Relaxed structures from a DFT study of interstitial As in Pb2ZrTiO6 (R3m)

They can include metastable forms and reference structures, such as a clean host or a free molecule. Learned potentials proposed many of the starting structures, and made any amorphous part.

A periodic cell (AsO36Pb12Ti6Zr6, charge -3), relaxed in r2SCAN:
61
Lattice="5.7339 -6.621 -4.7477 -2.867 8.2762 -4.7477 5.7339 6.621 4.7477" pbc="T T T"
O 4.002 2.56 -7.56
Ti 2.87 1.615 -6.215
O 6.044 -1.411 -5.296
O 4.213 0.872 -5.162
O 2.74 3.31 -5.203
O 7.113 5.779 -5.217
O 1.389 5.856 -5.241
Pb 0.244 3.49 -5.107
O 4.355 5.858 -5.112
As 4.529 -3.757 -4.842
Pb 5.947 3.253 -4.755
Pb 2.662 8.325 -4.699
Zr 5.754 -0.03 -3.835
Zr 2.986 5.014 -3.842
Zr 8.695 4.978 -3.843
O 0.963 2.03 -3.466
O 1.263 4.424 -2.932
O 4.174 -0.929 -2.839
O 5.719 1.786 -2.765
O 1.323 9.031 -2.769
O 3.957 9.023 -2.767
O 7.219 -0.836 -2.708
O 7.052 4.171 -2.743
O 2.697 6.715 -2.698
O 8.54 6.676 -2.749
O 4.228 4.034 -2.645
Pb 3.119 1.609 -2.527
O 6.93 8.915 -2.533
Pb 5.865 -3.287 -2.402
Pb 0.196 6.514 -2.441
Pb 5.957 6.514 -2.42
Pb 8.537 1.774 -2.309
Ti 0.262 3.067 -1.985
Ti 2.826 -1.65 -1.461
Ti 8.614 -1.604 -1.454
Ti 5.691 3.319 -1.363
Ti 2.852 8.298 -1.369
O 1.664 2.545 -0.772
O 7.193 7.176 -0.596
O 2.883 -0.005 -0.489
O 2.695 9.988 -0.485
O 8.606 -0.011 -0.422
O 7.032 2.461 -0.359
O 5.657 4.95 -0.432
O 4.244 7.549 -0.381
O 1.351 7.657 -0.392
O 4.257 12.484 -0.424
O 4.349 2.443 -0.346
Pb 11.233 0.11 -0.139
Pb 2.815 4.879 -0.053
Pb 8.493 5.064 -0.011
Zr 2.759 1.615 0.892
Zr 5.718 6.79 0.961
Zr 8.398 1.58 1.075
O 4.399 10.556 1.833
O 2.639 3.38 1.918
O 4.212 5.528 1.927
O 7.16 5.752 1.994
O 8.303 3.339 2.147
Pb 5.685 3.515 2.287
O 5.028 7.852 2.579

A periodic cell (AsO36Pb12Ti6Zr6, charge -1), relaxed in r2SCAN:
61
Lattice="5.7339 -6.621 -4.7477 -2.867 8.2762 -4.7477 5.7339 6.621 4.7477" pbc="T T T"
O 1.741 2.615 -7.59
O 4.435 2.379 -7.412
Ti 2.855 1.601 -6.251
O 4.223 0.617 -5.356
O 7.138 5.596 -5.293
O 4.3 5.836 -5.253
O 5.736 -1.68 -5.219
O 3.016 3.223 -5.187
O 1.319 5.538 -5.231
Pb 5.553 3.266 -5.04
O 6.161 7.989 -4.939
Pb 2.443 7.881 -4.778
Zr 5.778 -0.027 -3.869
Zr 8.514 4.95 -3.898
Zr 2.826 4.915 -3.842
O 5.274 1.861 -3.221
Pb 8.993 1.788 -2.873
O 4.484 4.26 -2.917
O 8.641 6.762 -2.947
O 1.65 9.181 -2.862
O 3.126 -3.217 -2.841
O 4.35 -0.837 -2.668
O 1.483 3.984 -2.691
O 4.427 8.996 -2.652
O 7.31 -0.618 -2.646
O 7.205 4.086 -2.633
O 2.955 6.608 -2.634
Pb 5.598 -3.379 -2.487
Pb 2.998 1.56 -2.547
Pb -0.203 6.587 -2.464
Pb 5.537 6.662 -2.531
Ti 2.791 -1.731 -1.558
Ti 5.643 3.413 -1.614
Ti 0.077 3.29 -1.464
Ti 2.857 8.265 -1.482
Ti 8.61 -1.64 -1.429
As 6.939 1.437 -1.104
O 4.103 2.625 -0.649
O 9.952 2.553 -0.61
O 7.15 7.482 -0.571
O 4.296 12.376 -0.581
O 2.881 -0.052 -0.511
O 5.5 5.06 -0.54
O 1.39 7.551 -0.519
O 2.97 9.897 -0.475
O 4.255 7.456 -0.412
O 1.261 2.408 -0.345
Pb 8.669 4.792 -0.17
Pb 3.038 4.991 -0.08
Pb 5.668 9.997 -0.135
O 6.986 2.938 0.033
Zr 8.631 1.586 0.884
Zr 2.833 1.681 0.858
Zr 5.811 6.598 0.86
O 7.322 5.655 1.85
O 2.913 3.446 1.881
O 4.473 10.818 1.856
O 4.306 5.765 1.996
O 5.758 8.348 1.956
Pb 5.593 3.228 2.223
Pb 5.681 6.599 4.619

A periodic cell (AsO36Pb12Ti6Zr6, charge +1), relaxed in r2SCAN:
61
Lattice="5.7339 -6.621 -4.7477 -2.867 8.2762 -4.7477 5.7339 6.621 4.7477" pbc="T T T"
O 4.126 2.64 -7.579
As 1.356 4.079 -6.385
Ti 2.993 1.593 -6.222
O 4.358 0.808 -5.308
O 4.351 5.784 -5.307
O 7.219 5.875 -5.285
O 5.72 -1.622 -5.24
O 4.456 -4.141 -5.093
O 2.873 3.109 -5.075
O 1.399 6.129 -5.084
Pb 2.984 -1.68 -4.859
Pb 5.823 3.397 -4.849
Zr 5.724 0.053 -3.866
Zr 2.884 4.979 -3.928
Zr 8.579 5.065 -3.822
Pb 6.225 -3.051 -3
O 5.919 1.844 -2.922
O 1.266 4.186 -2.862
O 6.945 4.322 -2.865
O 8.568 6.839 -2.89
O 1.449 8.896 -2.887
O 4.214 -0.784 -2.776
O 7.326 -0.69 -2.789
O 4.248 4.009 -2.772
O 2.936 6.675 -2.813
O 4.161 9.14 -2.808
O 0.106 1.683 -2.678
O 7.092 9.128 -2.694
Pb 8.448 1.556 -2.575
Pb 2.786 1.892 -2.547
Pb 0.176 6.501 -2.543
Pb 5.804 6.686 -2.428
Ti 8.68 -1.643 -1.503
Ti 2.82 -1.514 -1.457
Ti -0.02 3.339 -1.467
Ti 5.687 3.365 -1.524
Ti 2.826 8.281 -1.542
O 7.243 2.624 -0.612
O 1.478 7.372 -0.557
O 8.652 0.023 -0.52
O 2.65 0.056 -0.52
O 4.402 2.369 -0.547
O 1.532 2.612 -0.542
O 5.604 4.958 -0.517
O 7.233 7.318 -0.535
O 4.273 7.453 -0.508
O 2.681 9.91 -0.501
O 4.344 12.327 -0.506
Pb 3.016 5.144 -0.167
Pb 5.644 -0.109 -0.135
Pb 0.018 0.197 -0.093
Pb 5.259 9.778 0.114
Zr 8.438 1.631 0.722
Zr 2.931 1.68 0.863
Zr 5.806 6.625 0.901
O 3.028 3.418 1.941
O 8.674 3.364 1.921
O 7.195 5.594 1.933
O 4.248 5.784 1.908
O 4.199 10.777 2.175
Pb 5.781 3.421 2.316

A periodic cell (AsO36Pb12Ti6Zr6, charge +3), relaxed in r2SCAN:
61
Lattice="5.7339 -6.621 -4.7477 -2.867 8.2762 -4.7477 5.7339 6.621 4.7477" pbc="T T T"
O 4.172 2.521 -7.568
As 1.332 4.102 -6.46
Ti 3.028 1.603 -6.232
O 4.358 0.759 -5.309
O 4.311 5.779 -5.291
O 7.166 5.768 -5.311
O 5.644 -1.725 -5.121
O 2.89 3.14 -5.103
O 1.372 6.082 -5.103
Pb 2.955 -1.525 -4.842
Pb 5.785 3.484 -4.85
Zr 5.734 0.097 -3.858
Zr 2.881 4.982 -3.904
Zr 8.59 5.102 -3.867
Pb 6.314 -3.019 -2.96
O 5.874 1.817 -2.851
O 8.514 6.825 -2.869
O 7.191 -0.902 -2.8
O 4.155 -0.754 -2.794
O 4.308 4.033 -2.822
O 7.024 4.244 -2.845
O 2.925 6.695 -2.796
O 1.444 8.952 -2.764
O 4.162 9.133 -2.832
O 1.331 4.164 -2.746
O 7.113 9.217 -2.687
Pb 8.478 1.812 -2.605
Pb 2.815 1.907 -2.571
Pb 0.254 6.622 -2.523
Pb 5.851 6.645 -2.427
Ti 8.699 -1.628 -1.517
Ti 2.848 -1.47 -1.465
Ti 5.669 3.366 -1.52
Ti 2.891 8.319 -1.542
Ti -0.017 3.35 -1.433
O 7.175 2.618 -0.574
O 5.588 4.995 -0.55
O 8.519 -0.042 -0.514
O 2.643 0.074 -0.512
O 10.046 2.413 -0.507
O 4.314 2.455 -0.548
O 1.517 7.334 -0.521
O 7.261 7.306 -0.513
O 4.338 7.524 -0.475
O 4.303 12.392 -0.543
O 1.37 2.527 -0.412
O 2.86 9.892 -0.436
Pb 5.779 -0.188 -0.163
Pb 3.006 5.176 -0.213
Pb 0.12 0.229 -0.095
Pb 5.315 9.746 0.172
Zr 8.435 1.615 0.641
Zr 2.981 1.648 0.866
Zr 5.787 6.605 0.886
O 2.839 3.4 1.917
O 7.184 5.569 1.913
O 4.203 5.759 1.915
O 8.699 3.302 1.991
O 5.82 8.362 1.953
O 4.284 10.68 1.992
Pb 5.857 3.406 2.303

A periodic cell (AsO36Pb12Ti6Zr6, charge +5), relaxed in r2SCAN:
61
Lattice="5.7339 -6.621 -4.7477 -2.867 8.2762 -4.7477 5.7339 6.621 4.7477" pbc="T T T"
O 4.169 2.507 -7.582
Ti 2.994 1.59 -6.302
As 1.133 3.991 -6.152
O 2.623 3.39 -5.336
O 1.371 5.579 -5.337
O 7.121 5.689 -5.31
O 4.299 5.808 -5.299
O 5.692 -1.643 -5.243
O 4.281 0.85 -5.245
Pb 3.009 -1.496 -4.904
Pb 5.851 3.478 -4.862
Zr 5.742 0.092 -3.857
Zr 8.58 5.124 -3.886
Zr 2.947 5.022 -3.835
O 4.347 3.962 -2.902
O 8.455 6.863 -2.87
O 4.201 9.049 -2.898
Pb 6.22 -2.999 -2.788
O 4.221 -0.884 -2.815
O 7.244 -0.868 -2.833
O 5.883 1.757 -2.765
O 1.393 4.153 -2.755
O 7.075 4.165 -2.843
O 2.793 6.755 -2.84
O 1.52 9.155 -2.709
Pb 8.384 1.776 -2.601
O 7.103 9.293 -2.581
Pb 2.872 1.919 -2.502
Pb 0.209 6.48 -2.477
Pb 5.819 6.757 -2.41
Ti 2.826 8.307 -1.583
Ti 8.696 -1.613 -1.519
Ti 2.817 -1.495 -1.541
Ti 5.709 3.384 -1.511
Ti 0.032 3.342 -1.431
O 4.29 2.511 -0.551
O 5.588 5.028 -0.586
O 2.844 -0.018 -0.469
O 8.577 -0.009 -0.519
O 1.404 2.447 -0.503
O 10.079 2.503 -0.471
O 7.155 2.611 -0.492
O 1.488 7.441 -0.525
O 7.244 7.366 -0.522
O 4.364 7.586 -0.471
O 4.257 12.509 -0.526
O 2.988 9.926 -0.431
Pb 0.185 0.181 -0.156
Pb 5.853 0.013 -0.14
Pb 2.981 5.055 -0.105
Pb 5.159 9.631 0.21
Zr 8.523 1.654 0.652
Zr 2.954 1.656 0.884
Zr 5.805 6.578 0.859
O 2.798 3.436 1.872
O 7.267 5.584 1.878
O 4.281 5.693 1.933
O 5.73 8.379 1.905
O 4.34 10.727 1.928
O 8.712 3.206 2.171
Pb 5.809 3.357 2.287

A periodic cell (AsO36Pb12Ti6Zr6, charge -2, atomic moments summing to 0.7 μB), relaxed in r2SCAN:
61
Lattice="5.7339 -6.621 -4.7477 -2.867 8.2762 -4.7477 5.7339 6.621 4.7477" pbc="T T T"
O 4.001 2.559 -7.569
Ti 2.865 1.625 -6.21
O 6.011 -1.478 -5.309
O 1.402 5.864 -5.263
O 4.218 0.875 -5.18
O 2.746 3.326 -5.225
O 4.336 5.843 -5.168
O 7.122 5.812 -5.211
Pb 0.229 3.52 -5.09
As 4.534 -3.817 -4.887
Pb 5.932 3.231 -4.761
Zr 5.727 -0.064 -3.859
Zr 8.694 4.947 -3.833
Zr 3.004 5.031 -3.83
O 0.936 2.061 -3.449
O 1.278 4.46 -2.953
O 4.151 -0.916 -2.847
O 5.725 1.765 -2.792
O 8.547 6.67 -2.751
O 1.316 9.017 -2.768
O 7.223 -0.82 -2.724
O 7.068 4.149 -2.73
O 2.733 6.726 -2.704
O 3.945 9.041 -2.746
O 4.248 4.036 -2.645
Pb 3.123 1.621 -2.527
O 6.929 8.885 -2.54
Pb 5.89 -3.311 -2.383
Pb 8.445 1.701 -2.358
Pb 0.178 6.533 -2.448
Pb 5.945 6.521 -2.381
Ti 0.293 3.137 -1.958
Ti 2.845 -1.641 -1.477
Ti 8.614 -1.595 -1.448
Ti 5.7 3.315 -1.363
Ti 2.843 8.289 -1.361
O 1.697 2.592 -0.763
O 7.201 7.161 -0.561
O 2.855 -0.008 -0.493
O 2.667 9.965 -0.465
O 4.25 12.465 -0.468
O 8.6 0.007 -0.425
O 4.366 2.423 -0.353
O 7.048 2.419 -0.397
O 5.693 4.932 -0.403
O 1.347 7.608 -0.408
O 4.249 7.554 -0.362
Pb 11.304 -0.014 -0.083
Pb 2.809 4.892 -0.057
Pb 5.522 0.055 0.04
Pb 8.404 5.083 -0.034
Zr 2.772 1.63 0.89
Zr 5.689 6.847 1.025
Zr 8.374 1.551 1.091
O 4.426 10.586 1.825
O 2.665 3.395 1.926
O 4.219 5.583 1.954
O 7.141 5.749 1.983
O 8.369 3.345 2.072
Pb 5.678 3.549 2.283
O 5.026 7.939 2.715

A periodic cell (AsO36Pb12Ti6Zr6, atomic moments summing to 0.7 μB), relaxed in r2SCAN:
61
Lattice="5.7339 -6.621 -4.7477 -2.867 8.2762 -4.7477 5.7339 6.621 4.7477" pbc="T T T"
O 1.769 2.618 -7.592
O 4.456 2.375 -7.39
Ti 2.845 1.604 -6.253
O 4.199 0.608 -5.351
O 7.158 5.593 -5.314
O 4.312 5.83 -5.254
O 5.685 -1.704 -5.196
O 3.002 3.238 -5.191
O 1.41 5.689 -5.206
Pb 5.566 3.258 -5.045
O 6.153 7.965 -4.896
Pb 2.418 7.892 -4.801
Zr 5.776 -0.016 -3.881
Zr 8.496 4.942 -3.875
Zr 2.817 4.877 -3.832
O 5.279 1.864 -3.222
O 4.46 4.276 -2.865
O 8.632 6.758 -2.943
O 1.664 9.197 -2.872
O 3.145 -3.222 -2.788
O 2.94 6.692 -2.782
O 4.306 -0.801 -2.702
O 7.296 -0.639 -2.658
O 1.438 4.014 -2.688
O 7.174 4.071 -2.631
Pb 5.531 6.677 -2.58
O 4.459 9.02 -2.606
Pb 5.651 -3.358 -2.476
Pb 3.018 1.528 -2.549
Pb -0.221 6.612 -2.486
Ti 2.783 -1.731 -1.564
Ti 5.621 3.429 -1.596
Ti 0.065 3.29 -1.458
Ti 2.84 8.276 -1.507
Ti 8.61 -1.642 -1.421
As 6.991 1.441 -1.123
O 9.956 2.526 -0.588
O 4.157 2.557 -0.644
O 1.365 7.523 -0.575
O 7.125 7.493 -0.58
O 4.335 12.328 -0.558
O 2.911 -0.073 -0.47
O 5.498 5.025 -0.494
O 1.273 2.392 -0.371
O 4.186 7.413 -0.4
O 2.956 9.858 -0.434
Pb 8.749 4.809 -0.171
Pb 5.642 10.029 -0.159
O 7.028 2.891 0.008
Pb 3.025 5.023 -0.041
Zr 5.831 6.581 0.84
Zr 8.665 1.594 0.915
Zr 2.828 1.686 0.853
Pb 3.332 8.381 1.817
O 2.925 3.454 1.872
O 7.3 5.663 1.895
O 5.699 8.358 1.917
O 4.419 10.773 1.88
O 4.286 5.797 1.995
Pb 5.585 3.242 2.22
Pb 5.67 6.595 4.609

A periodic cell (AsO36Pb12Ti6Zr6, charge +2, atomic moments summing to 0.8 μB), relaxed in r2SCAN:
61
Lattice="5.7339 -6.621 -4.7477 -2.867 8.2762 -4.7477 5.7339 6.621 4.7477" pbc="T T T"
O 4.167 2.545 -7.568
As 1.345 4.112 -6.412
Ti 3.023 1.605 -6.231
O 4.348 0.743 -5.316
O 4.309 5.783 -5.301
O 7.167 5.782 -5.297
O 5.666 -1.693 -5.168
O 2.918 3.095 -5.061
O 1.371 6.141 -5.077
Pb 2.983 -1.559 -4.852
Pb 5.799 3.482 -4.861
Zr 5.744 0.098 -3.861
Zr 2.879 4.972 -3.928
Zr 8.586 5.102 -3.852
Pb 6.293 -3.011 -3
O 5.882 1.84 -2.885
O 8.507 6.829 -2.875
O 4.177 -0.758 -2.788
O 7.252 -0.813 -2.795
O 4.282 4.041 -2.794
O 1.297 4.159 -2.799
O 6.996 4.265 -2.849
O 2.927 6.677 -2.808
O 1.447 8.907 -2.828
O 4.169 9.132 -2.803
O 7.116 9.198 -2.673
Pb 8.477 1.78 -2.561
Pb 2.797 1.902 -2.572
Pb 0.225 6.597 -2.541
Pb 5.846 6.652 -2.43
Ti 8.696 -1.62 -1.521
Ti 2.842 -1.473 -1.465
Ti -0.013 3.358 -1.458
Ti 5.672 3.364 -1.523
Ti 2.864 8.305 -1.546
O 4.345 2.419 -0.551
O 7.197 2.61 -0.581
O 1.489 7.334 -0.552
O 8.569 -0.032 -0.486
O 2.618 0.081 -0.529
O 10.083 2.424 -0.467
O 1.418 2.552 -0.46
O 5.596 4.973 -0.536
O 7.241 7.312 -0.515
O 4.281 7.454 -0.479
O 2.773 9.881 -0.453
O 4.314 12.365 -0.53
Pb 5.753 -0.166 -0.158
Pb 3.026 5.202 -0.214
Pb 0.088 0.241 -0.112
Pb 5.29 9.737 0.143
Zr 8.448 1.624 0.681
Zr 2.971 1.667 0.86
Zr 5.799 6.605 0.893
O 2.912 3.397 1.937
O 7.194 5.559 1.904
O 4.232 5.747 1.928
O 8.711 3.33 1.975
O 5.833 8.309 2.019
O 4.231 10.701 2.059
Pb 5.834 3.424 2.311

A periodic cell (AsO36Pb12Ti6Zr6, charge +4, atomic moments summing to 0.8 μB), relaxed in r2SCAN:
61
Lattice="5.7339 -6.621 -4.7477 -2.867 8.2762 -4.7477 5.7339 6.621 4.7477" pbc="T T T"
O 4.195 2.489 -7.582
Ti 2.995 1.606 -6.303
As 1.151 4.007 -6.186
O 2.696 3.396 -5.355
O 1.409 5.654 -5.353
O 7.136 5.728 -5.296
O 4.314 5.825 -5.292
O 5.701 -1.648 -5.217
O 4.274 0.844 -5.248
Pb 3.007 -1.535 -4.9
Pb 5.861 3.477 -4.856
Zr 5.727 0.09 -3.86
Zr 2.942 5.018 -3.855
Zr 8.59 5.117 -3.872
O 4.347 3.984 -2.891
O 2.791 6.745 -2.858
O 8.469 6.846 -2.852
O 4.221 9.051 -2.867
Pb 6.24 -2.995 -2.795
O 7.248 -0.863 -2.841
O 4.211 -0.847 -2.816
O 5.888 1.774 -2.803
O 1.383 4.141 -2.765
O 7.071 4.169 -2.848
O 1.528 9.104 -2.774
O 3.013 -3.358 -2.667
O 7.159 9.286 -2.658
Pb 8.374 1.788 -2.585
Pb 2.835 1.913 -2.505
Pb 0.192 6.488 -2.486
Pb 5.817 6.759 -2.407
Ti 2.822 8.296 -1.554
Ti 8.702 -1.608 -1.508
Ti 2.825 -1.501 -1.535
Ti 5.698 3.384 -1.514
Ti 0.02 3.345 -1.427
O 4.293 2.501 -0.562
O 5.63 5.006 -0.572
O 2.817 -0.007 -0.488
O 8.596 0.001 -0.529
O 1.401 2.473 -0.47
O 10.076 2.501 -0.47
O 7.16 2.584 -0.521
O 1.458 7.424 -0.547
O 7.212 7.408 -0.522
O 4.298 7.481 -0.483
O 2.876 9.914 -0.452
O 4.285 12.452 -0.534
Pb 0.14 0.23 -0.158
Pb 5.822 -0.001 -0.105
Pb 2.986 5.092 -0.113
Pb 5.148 9.616 0.239
Zr 8.521 1.651 0.669
Zr 2.955 1.657 0.879
Zr 5.803 6.586 0.876
O 2.809 3.421 1.899
O 7.255 5.585 1.885
O 4.278 5.679 1.924
O 5.773 8.315 2.007
O 4.308 10.775 2.017
Pb 5.815 3.362 2.304

A periodic cell (AsO36Pb12Ti6Zr6, charge +3), relaxed in r2SCAN:
61
Lattice="5.7339 -6.621 -4.7477 -2.867 8.2762 -4.7477 5.7339 6.621 4.7477" pbc="T T T"
O 4.234 2.395 -7.554
Ti 2.853 1.793 -6.28
O 4.399 5.616 -5.363
O 5.875 -1.632 -5.289
O 4.295 0.796 -5.315
O 7.171 5.807 -5.292
O 1.487 5.905 -5.271
O 2.905 3.268 -5.158
O -1.377 5.983 -5.105
Pb 5.559 3.474 -4.88
Zr 5.715 0.033 -4.035
Zr 8.582 4.914 -3.991
As 4.375 7.621 -4.011
Zr 2.785 5.03 -3.904
O 0.151 1.813 -2.863
O 4.311 9.044 -2.927
O 4.329 -0.857 -2.77
O 7.203 -0.876 -2.757
O 4.403 4.122 -2.792
O 7.098 4.109 -2.838
O 8.557 6.682 -2.835
O 7.227 9.081 -2.785
O 5.803 1.675 -2.68
Pb 2.56 1.773 -2.665
O 1.476 4.112 -2.734
Pb -0.27 6.576 -2.671
O 1.534 9.191 -2.721
Pb 8.342 1.628 -2.585
O 2.758 6.648 -2.551
Pb 5.677 -3.037 -2.496
Pb 6.162 6.404 -2.31
Ti 8.647 -1.757 -1.748
Ti -0.056 3.342 -1.591
Ti 2.735 -1.647 -1.518
Ti 5.702 3.335 -1.522
Ti 2.749 8.24 -1.476
Pb 5.2 0.243 -0.841
O 3.093 10.002 -0.608
O 2.954 0.058 -0.528
O 10.158 2.467 -0.519
O 1.524 2.579 -0.546
O 7.249 2.58 -0.516
Pb 2.65 4.844 -0.492
O 5.82 4.999 -0.491
O 7.254 7.399 -0.488
O 4.388 7.615 -0.483
O 8.528 -0.025 -0.367
O 4.429 2.492 -0.415
O 1.541 7.625 -0.267
Pb 5.564 9.776 -0.266
Pb 11.313 -0.112 -0.116
Pb 8.497 5.184 -0.084
Zr 8.739 1.912 0.812
Zr 2.775 1.633 0.851
Zr 5.611 6.64 0.904
O 3.013 3.434 1.831
O 7.294 5.854 1.935
O 4.442 10.795 1.922
Pb 5.574 3.054 2.036
O 8.596 3.454 2.031
O 4.224 5.935 2.119

A periodic cell (AsO36Pb12Ti6Zr6, charge +3), relaxed in r2SCAN:
61
Lattice="5.7339 -6.621 -4.7477 -2.867 8.2762 -4.7477 5.7339 6.621 4.7477" pbc="T T T"
O 4.222 2.386 -7.595
Ti 2.898 1.663 -6.302
O 5.599 -1.648 -5.314
O 1.434 5.706 -5.324
O 4.308 5.776 -5.275
O 4.323 0.863 -5.225
O 2.926 3.271 -5.249
O 7.131 6.018 -5.102
Pb 3.14 -1.54 -4.991
Pb 0.054 3.474 -4.883
Pb 5.322 3.105 -4.652
Zr 5.876 -0.046 -3.901
Zr 2.866 5.029 -3.876
Zr 8.638 4.951 -3.883
O 4.229 -0.897 -2.862
O 1.275 4.163 -2.877
O 2.749 6.757 -2.865
O 4.231 9.011 -2.852
O 7.205 -1.053 -2.817
O 5.674 1.706 -2.803
O 4.304 4.044 -2.789
O 7.051 4.119 -2.755
O 8.621 6.639 -2.771
O 7.226 8.927 -2.813
O 1.446 9.185 -2.729
Pb 8.836 1.742 -2.57
Pb 5.994 6.627 -2.582
Pb 3.045 1.618 -2.533
Pb 0.101 6.649 -2.46
Pb 5.89 -3.215 -2.45
As 1.445 10.634 -1.675
Ti 2.969 -1.671 -1.521
Ti 8.617 -1.538 -1.487
Ti 0.034 3.328 -1.548
Ti 5.802 3.309 -1.521
Ti 3.038 8.132 -1.528
O 2.864 -0.043 -0.554
O 8.455 0.052 -0.559
O 4.265 2.424 -0.553
O 1.398 2.526 -0.551
O 10.006 2.487 -0.572
O 4.319 7.327 -0.536
O 1.487 7.366 -0.545
O 7.219 7.373 -0.54
O 2.876 9.814 -0.493
O 4.348 12.418 -0.482
O 7.049 2.469 -0.376
O 5.637 4.837 -0.358
Pb 5.907 0.14 -0.137
Pb 3.106 4.939 -0.109
Zr 2.736 1.61 0.67
Zr 8.738 1.624 0.849
Zr 5.819 6.705 0.845
Pb 6.293 3.614 1.679
O 8.549 3.361 1.924
O 4.191 5.804 1.935
O 5.668 8.379 1.912
O 4.316 10.633 1.902
O 2.948 3.284 1.958
O 7.197 5.687 1.963
Pb 5.839 6.398 4.538

A periodic cell (AsO36Pb12Ti6Zr6, charge +1), relaxed in r2SCAN:
61
Lattice="5.7339 -6.621 -4.7477 -2.867 8.2762 -4.7477 5.7339 6.621 4.7477" pbc="T T T"
O 4.317 2.364 -7.442
Ti 2.954 1.631 -6.29
O 7.21 5.808 -5.361
O 4.134 0.704 -5.188
O 2.762 3.227 -5.175
Pb 0.282 3.296 -5.196
O 4.458 5.711 -5.164
O 1.267 5.778 -5.213
O 5.606 -1.805 -5.074
Pb 3.134 -1.748 -5.069
Pb 5.88 3.329 -5.008
Zr 5.829 0.05 -4.056
Zr 8.617 4.931 -3.886
Zr 2.958 4.951 -3.88
Pb 5.797 -3.734 -3.203
O 5.675 1.804 -2.949
O 6.871 4.3 -2.904
O 2.808 6.749 -2.867
O 8.403 6.744 -2.889
O 7.288 -0.749 -2.798
O 1.233 4.259 -2.843
Pb 0.296 6.744 -2.816
O 1.505 9.089 -2.838
O 7.213 9.154 -2.787
O 4.153 -0.724 -2.71
Pb 3.166 1.692 -2.635
Pb 8.807 1.67 -2.553
O 4.161 4.027 -2.643
Pb 5.914 6.658 -2.61
O 4.387 9.132 -2.43
Ti 0.096 3.332 -1.674
Ti 2.551 -1.648 -1.569
As 5.359 -1.589 -1.569
Ti 8.549 -1.649 -1.565
Ti 5.795 3.384 -1.582
Ti 2.949 8.311 -1.477
O 7.274 2.677 -0.65
O 1.327 7.428 -0.661
O 4.4 2.303 -0.557
O 1.494 2.518 -0.646
O 7.035 7.491 -0.604
O 10.072 2.409 -0.473
O 5.553 4.92 -0.476
O 4.244 12.287 -0.53
O 2.748 -0.135 -0.417
O 8.711 -0.055 -0.446
O 4.083 7.337 -0.371
O 2.628 9.824 -0.35
Pb 11.208 -0.109 -0.245
Pb 3.037 5.015 -0.225
Pb 5.893 0.47 0.066
Zr 2.84 1.609 0.753
Zr 5.754 6.677 0.793
Zr 8.539 1.714 0.855
O 2.94 3.399 1.849
O 8.679 3.453 1.89
O 5.611 8.407 1.891
O 4.267 5.744 1.956
O 7.103 5.728 1.983
Pb 5.465 3.468 2.152
O 4.16 10.721 2.153

A periodic cell (AsO36Pb12Ti6Zr6, charge +1), relaxed in r2SCAN:
61
Lattice="5.7339 -6.621 -4.7477 -2.867 8.2762 -4.7477 5.7339 6.621 4.7477" pbc="T T T"
O 4.474 2.255 -7.178
Ti 2.973 1.577 -6.202
O 5.827 -1.627 -5.285
O 7.141 5.796 -5.269
O 2.747 3.306 -5.191
O 1.394 5.883 -5.189
O 4.491 -4.166 -5.132
O 4.399 5.874 -5.102
O 4.065 0.711 -5.024
Pb 0.295 3.251 -5.037
Pb 5.91 3.287 -4.909
As 5.694 -4.974 -3.989
Zr 5.712 0.041 -3.902
Zr 8.689 4.907 -3.863
Zr 2.966 4.956 -3.848
O 1.234 4.235 -2.953
O 7.014 4.193 -2.901
O 1.476 9.159 -2.9
O 7.292 9.169 -2.885
O 7.297 -0.779 -2.836
O 0.15 1.734 -2.825
O 5.824 1.776 -2.798
O 2.671 6.74 -2.799
O 4.173 9.088 -2.771
O 4.291 -0.867 -2.729
O 8.502 6.661 -2.749
Pb 2.751 1.51 -2.571
O 4.285 4.098 -2.64
Pb 6.029 6.463 -2.629
Pb 0.149 6.655 -2.572
Pb 8.526 1.561 -2.522
Pb 5.816 -2.812 -2.322
Ti 0.078 3.434 -1.692
Ti 2.894 -1.738 -1.55
Ti 8.612 -1.626 -1.49
Ti 5.671 3.294 -1.513
Ti 2.871 8.236 -1.497
O 1.661 2.726 -0.716
O 8.667 0.042 -0.56
O 7.295 2.571 -0.573
O 5.881 4.991 -0.558
O 1.273 7.593 -0.574
O 7.022 7.594 -0.614
O 2.852 0.035 -0.534
O 2.689 9.942 -0.546
O 4.365 12.399 -0.459
O 4.444 2.51 -0.353
O 4.136 7.467 -0.429
Pb 5.461 0.011 -0.099
Pb 2.807 4.869 -0.123
Pb 8.548 4.895 -0.111
Zr 5.693 6.639 0.739
Zr 8.429 1.63 0.846
Zr 2.68 1.63 0.861
O 7.323 5.849 1.847
O 2.834 3.416 1.926
O 8.622 3.402 1.925
O 4.257 5.746 1.914
Pb 5.474 3.065 2.121
O 4.253 10.592 2.073
Pb 5.803 6.071 3.905
